Crystal record: Nb2W2S5Te3 (Cm)

This crystal was modelled from W4S5Te3 (Cm; itself made from WS2 by substitution) by replacing 50% of the W by Nb in an ordered pattern.

Method
PBE+D3(BJ): plane-wave DFT, gave the structure

Computing times, on virtual CPUs of a shared Intel Xeon (Granite Rapids) server
Method | k-points | One run
PBE+D3(BJ) | 9×6×9 | 3.4 min on 4 CPUs
r2SCAN+D3(BJ) | 9×6×9 | 9.6 min on 6 CPUs
HSE06 | 5×3×5 | 6.2 min on 8 CPUs
One run is the wall time to compute the 12-atom cell from scratch, at fixed geometry with those k-points, plus any analysis of its bands, orbitals and charges, which differs between methods.

The density of states is a broadened average over interpolated bands, and can be 20% or more from the value at the Fermi level itself. The orbitals' densities at the program's own Fermi level add up to more than the PBE+D3(BJ) density of states. Two such values in three are over 10% too low, and some by half. The formation energy's elemental references include the S8 molecule.

Structure
The crystal is monoclinic (Cm). Its primitive cell in extended XYZ format, in Å:
12
Lattice="-3.2586 0 0 0 5.7759 -0.0317 1.6293 -2.168 -13.0155" pbc="T T T"
S -1.629 4.79 -1.771
S -1.629 1.657 -11.396
S 0 -1.173 -8.367
S 0 -1.185 -11.419
S 0 1.932 -4.738
Te -1.629 1.651 -7.837
Te -1.629 4.784 -5.271
Te 0 1.988 -1.205
Nb -1.629 0.937 -3.252
Nb 0 2.675 -9.905
W -1.629 -0.248 -9.878
W 0 3.837 -3.245

Properties
Property | PBE+D3(BJ)
Formation energy (eV/atom) | −0.751
Volume per atom (Å³) | 20.43
Density of states within 0.4 eV of E_F (states/eV per atom) | 0.47

It has no band gap in PBE+D3(BJ), and the states at the Fermi level are mainly Nb d and W d.

Stability
Its PBE+D3(BJ) energy of mixing from W4S5Te3 and Nb4S5Te3 in the Cm structure is +5 meV/atom.